Computed properties of Sc4BiTe2S (Pmmm)

This crystal was derived from Sc4BiSe3 (Pmmm) by replacing Se by S, then replacing 66.7% of the S by Te in an ordered pattern.

Method
We optimised the atoms and lattice with plane-wave r2SCAN in VASP, keeping the symmetry. For comparison we relaxed it with PBEsol (VASP) and the machine-learned potential PET-OMat-S.

Computing times, on virtual CPUs of a shared AMD EPYC server
Method | k-points | One run
r2SCAN (VASP) | 10×7×5 | not given
r2SCAN (GPAW) | 10×7×5 | 9.2 min on 8 CPUs
PBEsol (VASP) | 10×7×5 | not given
OFR2 (VASP) | 10×7×5 | not given
PET-OMat-S | n/a | under 1 s on 1 CPU
One run is the wall time to compute the 8-atom cell from scratch, at fixed geometry with those k-points, plus any analysis of its bands, orbitals and charges, which differs between methods.

A machine-learned potential finds that this structure, once disturbed, distorts and gains at least 19 meV per atom. The formation energy's elemental references include the S8 molecule. The density of states is a broadened average over interpolated bands, and can be 20% or more from the value at the Fermi level itself.

Structure
The crystal is orthorhombic, Pmmm (No. 47), with a = 4.033 Å, b = 5.786 Å, c = 8.225 Å. Its sites are Sc 1e (0, 1/2, 0), 1g (0, 1/2, 1/2), 2s (1/2, 0, 0.289); S 1c (0, 0, 1/2); Te 2t (1/2, 1/2, 0.251); Bi 1a (0, 0, 0).

Stability
At 0 K, PET-OMat-S finds it unstable, with imaginary vibration at the zone centre (down to 89i cm⁻¹).

Properties
Property | Method and value
Formation energy (eV/atom) | r2SCAN gives −1.313, PBEsol gives −1.200, PET-OMat-S gives −1.121
Volume per atom (Å³) | r2SCAN gives 23.99, PBEsol gives 23.05, PET-OMat-S gives 24.14
Bulk modulus (GPa) | PET-OMat-S gives 66
Density of states within 0.4 eV of E_F (states/eV per atom) | r2SCAN gives 0.60, PBEsol gives 0.59

It has no band gap in r2SCAN, and the states at the Fermi level are mainly Sc d.